HfTaO4 (P-4m2)

HfTaO4 was built from HfZrO4 (P-4m2; itself made from ZrO2 by substitution) by replacing Zr by Ta.

Structure relaxed by PBE in the program Quantum ESPRESSO. Relaxed separately: the machine-learned potential SevenNet-0.

Computing times, on virtual CPUs of a shared server
Method | k-points | One run
PBE (Quantum ESPRESSO) | 10×10×7 | 94 s on 4 CPUs
r2SCAN+rVV10 (VASP) | 10×10×7 | not given
SevenNet-0 | n/a | under 1 s on 1 CPU
One run is the wall time to compute the 6-atom cell from scratch, at fixed geometry with those k-points, plus any analysis of its bands, orbitals and charges, which differs between methods.

The density of states is a broadened average over interpolated bands, and can be 20% or more from the value at the Fermi level itself.

Formation energy (eV/atom): PBE gives −2.856, SevenNet-0 gives −2.954
Volume per atom (Å³): PBE gives 10.99, SevenNet-0 gives 11.06
Bulk modulus (GPa): SevenNet-0 gives 177
Density of states at E_F (states/eV per atom): PBE gives 0.69

It has no band gap in PBE, and the states at the Fermi level are mainly Ta d.

At 0 K, SevenNet-0 finds it unstable, with imaginary vibration in a supercell of 48 atoms (down to 71i cm⁻¹).

The crystal is tetragonal (P-4m2). Its primitive cell in extended XYZ format, in Å:
6
Lattice="-3.5886 0 0 0 -3.5886 0 0 0 5.1227" pbc="T T T"
O 0 -1.794 1.566
O 0 -1.794 4.078
O -1.794 0 3.557
O -1.794 0 1.045
Ta -1.794 -1.794 2.561
Hf 0 0 0